Relaxed structures: Mo3SnS7Te

In Mo3SnS7Te, every Sn atom was replaced by Hf or Pt. Each began in the structure of Mo3SnS7Te, and the atoms and the lattice relaxed within its symmetry.

Mo3SnS7Te (P3m1), relaxed in LDA (VASP):
{"group": "P3m1", "cell": {"a": 3.277, "c": 24.2}, "sites": [["Mo", "1b", "1/3", "2/3", 0.8779], ["Mo", "1c", "2/3", "1/3", 0.1226], ["Mo", "1c", "2/3", "1/3", 0.6376], ["S", "1b", "1/3", "2/3", 0.0604], ["S", "1b", "1/3", "2/3", 0.1848], ["S", "1b", "1/3", "2/3", 0.6979], ["S", "1c", "2/3", "1/3", 0.2998], ["S", "1c", "2/3", "1/3", 0.4369], ["S", "1c", "2/3", "1/3", 0.8158], ["S", "1c", "2/3", "1/3", 0.9401], ["Sn", "1b", "1/3", "2/3", 0.3679], ["Te", "1b", "1/3", "2/3", 0.5584]]}

Mo3SnS7Te (P3m1), relaxed in SCAN+rVV10 (VASP):
{"group": "P3m1", "cell": {"a": 3.313, "c": 25.157}, "sites": [["Mo", "1b", "1/3", "2/3", 0.8776], ["Mo", "1c", "2/3", "1/3", 0.1205], ["Mo", "1c", "2/3", "1/3", 0.6401], ["S", "1b", "1/3", "2/3", 0.0604], ["S", "1b", "1/3", "2/3", 0.1806], ["S", "1b", "1/3", "2/3", 0.6984], ["S", "1c", "2/3", "1/3", 0.3023], ["S", "1c", "2/3", "1/3", 0.433], ["S", "1c", "2/3", "1/3", 0.8176], ["S", "1c", "2/3", "1/3", 0.9376], ["Sn", "1b", "1/3", "2/3", 0.3673], ["Te", "1b", "1/3", "2/3", 0.5645]]}

Mo3HfS7Te (P3m1), relaxed in rVV10 (our DFT code):
{"group": "P3m1", "cell": {"a": 3.35, "c": 25.082}, "sites": [["Hf", "1b", "1/3", "2/3", 0.3678], ["Mo", "1b", "1/3", "2/3", 0.878], ["Mo", "1c", "2/3", "1/3", 0.1209], ["Mo", "1c", "2/3", "1/3", 0.6393], ["S", "1b", "1/3", "2/3", 0.0597], ["S", "1b", "1/3", "2/3", 0.1821], ["S", "1b", "1/3", "2/3", 0.6984], ["S", "1c", "2/3", "1/3", 0.3031], ["S", "1c", "2/3", "1/3", 0.4333], ["S", "1c", "2/3", "1/3", 0.8169], ["S", "1c", "2/3", "1/3", 0.9393], ["Te", "1b", "1/3", "2/3", 0.5612]]}

Mo3HfS7Te (P3m1), relaxed in HSE06+D3(BJ) (our DFT code):
{"group": "P3m1", "cell": {"a": 3.244, "c": 24.109}, "sites": [["Hf", "1b", "1/3", "2/3", 0.3688], ["Mo", "1b", "1/3", "2/3", 0.8773], ["Mo", "1c", "2/3", "1/3", 0.1209], ["Mo", "1c", "2/3", "1/3", 0.6388], ["S", "1b", "1/3", "2/3", 0.0583], ["S", "1b", "1/3", "2/3", 0.1835], ["S", "1b", "1/3", "2/3", 0.6994], ["S", "1c", "2/3", "1/3", 0.302], ["S", "1c", "2/3", "1/3", 0.4366], ["S", "1c", "2/3", "1/3", 0.8149], ["S", "1c", "2/3", "1/3", 0.94], ["Te", "1b", "1/3", "2/3", 0.5595]]}

Mo3HfS7Te (P3m1), relaxed in LDA (SIESTA):
{"group": "P3m1", "cell": {"a": 3.252, "c": 24.087}, "sites": [["Hf", "1b", "1/3", "2/3", 0.368], ["Mo", "1b", "1/3", "2/3", 0.878], ["Mo", "1c", "2/3", "1/3", 0.1212], ["Mo", "1c", "2/3", "1/3", 0.6392], ["S", "1b", "1/3", "2/3", 0.0581], ["S", "1b", "1/3", "2/3", 0.1844], ["S", "1b", "1/3", "2/3", 0.7002], ["S", "1c", "2/3", "1/3", 0.3015], ["S", "1c", "2/3", "1/3", 0.4355], ["S", "1c", "2/3", "1/3", 0.8149], ["S", "1c", "2/3", "1/3", 0.9412], ["Te", "1b", "1/3", "2/3", 0.5578]]}

Mo3PtS7Te (P3m1), relaxed in rVV10 (our DFT code):
{"group": "P3m1", "cell": {"a": 3.312, "c": 25.069}, "sites": [["Mo", "1b", "1/3", "2/3", 0.879], ["Mo", "1c", "2/3", "1/3", 0.1235], ["Mo", "1c", "2/3", "1/3", 0.6384], ["Pt", "1b", "1/3", "2/3", 0.3638], ["S", "1b", "1/3", "2/3", 0.0618], ["S", "1b", "1/3", "2/3", 0.1852], ["S", "1b", "1/3", "2/3", 0.6983], ["S", "1c", "2/3", "1/3", 0.3043], ["S", "1c", "2/3", "1/3", 0.4278], ["S", "1c", "2/3", "1/3", 0.8174], ["S", "1c", "2/3", "1/3", 0.9407], ["Te", "1b", "1/3", "2/3", 0.5597]]}

Mo3PtS7Te (P3m1), relaxed in LDA (VASP):
{"group": "P3m1", "cell": {"a": 3.212, "c": 24.26}, "sites": [["Mo", "1b", "1/3", "2/3", 0.8791], ["Mo", "1c", "2/3", "1/3", 0.1252], ["Mo", "1c", "2/3", "1/3", 0.638], ["Pt", "1b", "1/3", "2/3", 0.3622], ["S", "1b", "1/3", "2/3", 0.0622], ["S", "1b", "1/3", "2/3", 0.1881], ["S", "1b", "1/3", "2/3", 0.6991], ["S", "1c", "2/3", "1/3", 0.3022], ["S", "1c", "2/3", "1/3", 0.428], ["S", "1c", "2/3", "1/3", 0.8163], ["S", "1c", "2/3", "1/3", 0.942], ["Te", "1b", "1/3", "2/3", 0.5577]]}

Mo3PtS7Te (P3m1), relaxed in r2SCAN+rVV10 (our DFT code):
{"group": "P3m1", "cell": {"a": 3.262, "c": 25.099}, "sites": [["Mo", "1b", "1/3", "2/3", 0.8788], ["Mo", "1c", "2/3", "1/3", 0.1236], ["Mo", "1c", "2/3", "1/3", 0.6377], ["Pt", "1b", "1/3", "2/3", 0.3646], ["S", "1b", "1/3", "2/3", 0.0627], ["S", "1b", "1/3", "2/3", 0.1845], ["S", "1b", "1/3", "2/3", 0.6971], ["S", "1c", "2/3", "1/3", 0.3061], ["S", "1c", "2/3", "1/3", 0.4267], ["S", "1c", "2/3", "1/3", 0.8179], ["S", "1c", "2/3", "1/3", 0.9396], ["Te", "1b", "1/3", "2/3", 0.5606]]}

Mo3PtS7Te (P3m1), relaxed in SCAN+rVV10 (VASP):
{"group": "P3m1", "cell": {"a": 3.254, "c": 25.147}, "sites": [["Mo", "1b", "1/3", "2/3", 0.8802], ["Mo", "1c", "2/3", "1/3", 0.1233], ["Mo", "1c", "2/3", "1/3", 0.6375], ["Pt", "1b", "1/3", "2/3", 0.3633], ["S", "1b", "1/3", "2/3", 0.0625], ["S", "1b", "1/3", "2/3", 0.184], ["S", "1b", "1/3", "2/3", 0.697], ["S", "1c", "2/3", "1/3", 0.3061], ["S", "1c", "2/3", "1/3", 0.4248], ["S", "1c", "2/3", "1/3", 0.8195], ["S", "1c", "2/3", "1/3", 0.9409], ["Te", "1b", "1/3", "2/3", 0.5609]]}

Mo3PtS7Te (P3m1), relaxed in HSE06+D3(BJ) (our DFT code):
{"group": "P3m1", "cell": {"a": 3.201, "c": 23.909}, "sites": [["Mo", "1b", "1/3", "2/3", 0.8781], ["Mo", "1c", "2/3", "1/3", 0.1248], ["Mo", "1c", "2/3", "1/3", 0.6344], ["Pt", "1b", "1/3", "2/3", 0.3686], ["S", "1b", "1/3", "2/3", 0.061], ["S", "1b", "1/3", "2/3", 0.1884], ["S", "1b", "1/3", "2/3", 0.6968], ["S", "1c", "2/3", "1/3", 0.3057], ["S", "1c", "2/3", "1/3", 0.4321], ["S", "1c", "2/3", "1/3", 0.8145], ["S", "1c", "2/3", "1/3", 0.9417], ["Te", "1b", "1/3", "2/3", 0.554]]}
